Relaxed structures: SnGe2SiO8

In SnGe2SiO8, one Ge atom in 4 was replaced by Ga, Sb or Bi. All runs used one cell of 24 atoms, in which the atoms and the lattice relaxed.

Ga substituting for Ge in SnGe2SiO8 (C2), 1 in 4, spin-polarized, relaxed in PBEsol (VASP):
24
Lattice="0.305 7.0019 0.018 -6.8278 -0.3056 -0.0738 -3.4904 -3.6358 7.4598" pbc="T T T"
O -1.208 3.236 0.217
O -4.676 -0.279 0.271
O -6.687 1.122 1.342
O -3.009 4.88 1.363
Ge -5.652 -0.246 1.719
Ge -2.103 3.428 1.72
O -3.122 2.015 1.932
O -6.349 5.339 1.947
O -4.84 -0.046 3.269
O -1.318 3.59 3.277
Sn -3.21 0.995 3.593
Sn -6.877 4.689 3.717
O -8.502 -0.476 4.033
O -5.185 3.64 4.179
O -3.319 1.926 5.311
O -6.988 -1.893 5.637
Ge -4.357 3.309 5.694
Ga -7.867 -0.238 5.803
O -3.644 -2.331 6.116
O -6.903 1.223 6.076
O -8.97 -0.757 7.132
O -5.25 2.945 7.151
Si -3.432 -1.414 7.447
Si -6.614 2.084 7.408

Sb substituting for Ge in SnGe2SiO8 (C2), 1 in 4, spin-polarized, relaxed in PBEsol (VASP):
24
Lattice="0.0974 7.1063 -0.1496 -6.8874 -0.1004 -0.0193 -3.4734 -3.7581 7.8641" pbc="T T T"
O -5.484 2.911 -0.063
Si -3.319 5.864 -0.105
Si -6.882 2.067 0.079
O -4.613 6.798 0.242
O -1.242 3.195 0.314
O -2.98 5.101 1.302
O -6.834 1.101 1.393
Ge -2.209 3.589 1.71
Ge -5.702 -0.164 1.83
O -3.402 2.33 1.985
O -6.473 5.445 1.969
O -8.306 3.548 3.264
O -4.914 0.148 3.362
Sn -3.376 1.343 3.664
Sn -6.779 4.701 3.749
O -1.789 0.197 3.991
O -5.279 3.532 4.31
O -3.472 1.992 5.539
O -7.157 -1.598 5.645
Ge -4.546 3.355 5.903
Sb -8.443 -0.173 5.982
O -3.679 -2.362 6.522
O -7.087 1.122 6.494
O -5.546 3.055 7.302

Bi substituting for Ge in SnGe2SiO8 (C2), 1 in 4, spin-polarized, relaxed in PBEsol (VASP):
24
Lattice="0.3435 7.1076 -0.0528 -7.1148 -0.3438 -0.0723 -3.6559 -3.7791 7.6914" pbc="T T T"
Si -0.032 2.139 0.011
Si -3.138 5.829 0.022
O -1.271 3.166 0.282
O -4.807 -0.37 0.376
O -7.127 0.795 1.234
O -2.821 5.095 1.452
Ge -5.886 -0.323 1.754
Ge -2.093 3.535 1.778
O -6.263 5.203 1.939
O -3.37 2.377 2.054
O -8.236 3.215 3.172
O -5.233 0.175 3.296
Sn -6.733 4.38 3.644
Sn -3.685 1.32 3.662
O -2.155 0.057 3.885
O -5.234 3.183 4.27
O -7.223 -1.822 5.399
O -3.461 1.864 5.59
Bi -8.541 -0.253 5.833
Ge -4.537 3.244 5.917
O -3.945 -2.422 6.273
O -7.003 1.073 6.429
O -5.554 3.04 7.309
O -9.394 -1.18 7.533
